Crystal record: HfTiCu3 (P4/nmm)

The starting structure is a calculated one, made by putting other elements into a structure from the Materials Project or the Crystallography Open Database and relaxing it with the learned potential PET-OMat.

How was it computed?
Structure relaxed by r2SCAN in our DFT code. Also run on that structure: the hybrid HSE06 (our DFT code). Relaxed separately: PBEsol (our DFT code) and the machine-learned potential MACE-MPA-0.

Computing times, on virtual CPUs of a shared AMD EPYC server
Method | k-points | One run
r2SCAN (our DFT code) | 9×9×2 | 52 s on 1 CPU
r2SCAN (VASP) | 9×9×2 | not given
PBEsol (our DFT code) | 9×9×2 | 38 s on 1 CPU
r2SCAN+SOC (our DFT code) | 9×9×2 | 95 s on 2 CPUs
TM (VASP) | 9×9×2 | not given
mBEEF (VASP) | 9×9×2 | not given
HSE06 (our DFT code) | 9×9×2 | 83 s on 6 CPUs
MACE-MPA-0 | n/a | under 1 s on 1 CPU
One run is the wall time to compute the 10-atom cell from scratch, at fixed geometry with those k-points, plus any analysis of its bands, orbitals and charges, which differs between methods.

HSE06 tends to make a metal's bands too wide and its moments too large, so a GGA is often nearer to measurement. The density of states is a broadened average over interpolated bands, and can be 20% or more from the value at the Fermi level itself.

Where are the atoms?
The crystal is tetragonal (P4/nmm). Its primitive cell in extended XYZ format, in Å:
10
Lattice="3.1887 0 0 0 3.1887 0 0 0 14.3168" pbc="T T T"
Ti 1.594 0 7.987
Ti 0 1.594 6.33
Cu 1.594 0 4.921
Cu 0 1.594 9.395
Cu 1.594 0 10.628
Cu 0 1.594 3.689
Cu 1.594 0 13.727
Cu 0 1.594 0.59
Hf 1.594 0 2.16
Hf 0 1.594 12.157

What does the calculation predict?
Property | r2SCAN | HSE06 | PBEsol | MACE-MPA-0
Formation energy (eV/atom) | −0.133 | n/a | −0.139 | −0.126
Volume per atom (Å³) | 14.56 | n/a | 14.30 | 14.89
Bulk modulus (GPa) | n/a | n/a | 149 | 130
Density of states at E_F (states/eV per atom) | 0.47 | 0.38 | 0.52 | n/a
Shear modulus (GPa) | n/a | n/a | 56 | 46
Highest phonon at Γ (cm⁻¹) | n/a | n/a | 314 | 269

It has no band gap in r2SCAN, and the states at the Fermi level are mainly Hf d and Ti d. It has none in HSE06 either.

What is known of its stability?
At 0 K, PBEsol finds no imaginary vibration at the zone centre.